Relaxed structures: CaCl2

Sheets with different numbers of (0001) layers were taken from layered CaCl2, stacked as in the bulk. Each sheet stands free in vacuum, and its atoms and in-plane lattice relaxed.

CaCl2 (R-3m), relaxed in rev-vdW-DF2 (Quantum ESPRESSO):
{"group": "R-3m", "cell": {"a": 4.103, "c": 16.884}, "sites": [["Ca", "3a", 0, 0, 0], ["Cl", "6c", 0, 0, 0.2511]]}

A sheet of CaCl2 (R-3m), 1 layer, relaxed in rev-vdW-DF2 (Quantum ESPRESSO):
3
Lattice="4.0685 0 0 -2.0343 3.5234 0 0 0 15.7746" pbc="T T F"
Cl 2.034 1.174 6.471
Ca 0 0 7.887
Cl 0 2.349 9.304

A sheet of CaCl2 (R-3m), 2 layers, relaxed in rev-vdW-DF2 (Quantum ESPRESSO):
6
Lattice="4.0801 0 0 -2.0401 3.5335 0 0 0 21.3859" pbc="T T F"
Cl 2.04 1.178 6.42
Ca 0 0 7.83
Cl 0 2.356 9.234
Cl 0 0 12.152
Ca 0 2.356 13.555
Cl 2.04 1.178 14.966

A sheet of CaCl2 (R-3m), 3 layers, relaxed in rev-vdW-DF2 (Quantum ESPRESSO):
9
Lattice="4.0855 0 0 -2.0427 3.5381 0 0 0 26.9972" pbc="T T F"
Cl 2.043 1.179 6.375
Ca 0 0 7.783
Cl 0 2.359 9.184
Cl 0 0 12.098
Ca 0 2.359 13.499
Cl 2.043 1.179 14.899
Cl 0 2.359 17.813
Ca 2.043 1.179 19.214
Cl 0 0 20.622

A sheet of CaCl2 (R-3m), 5 layers, relaxed in rev-vdW-DF2 (Quantum ESPRESSO):
15
Lattice="4.088 0 0 -2.044 3.5403 0 0 0 38.2197" pbc="T T F"
Cl 2.044 1.18 6.29
Ca 0 0 7.697
Cl 0 2.36 9.097
Cl 0 0 12.006
Ca 0 2.36 13.405
Cl 2.044 1.18 14.805
Cl 0 2.36 17.71
Ca 2.044 1.18 19.11
Cl 0 0 20.509
Cl 2.044 1.18 23.415
Ca 0 0 24.814
Cl 0 2.36 26.214
Cl 0 0 29.123
Ca 0 2.36 30.523
Cl 2.044 1.18 31.93
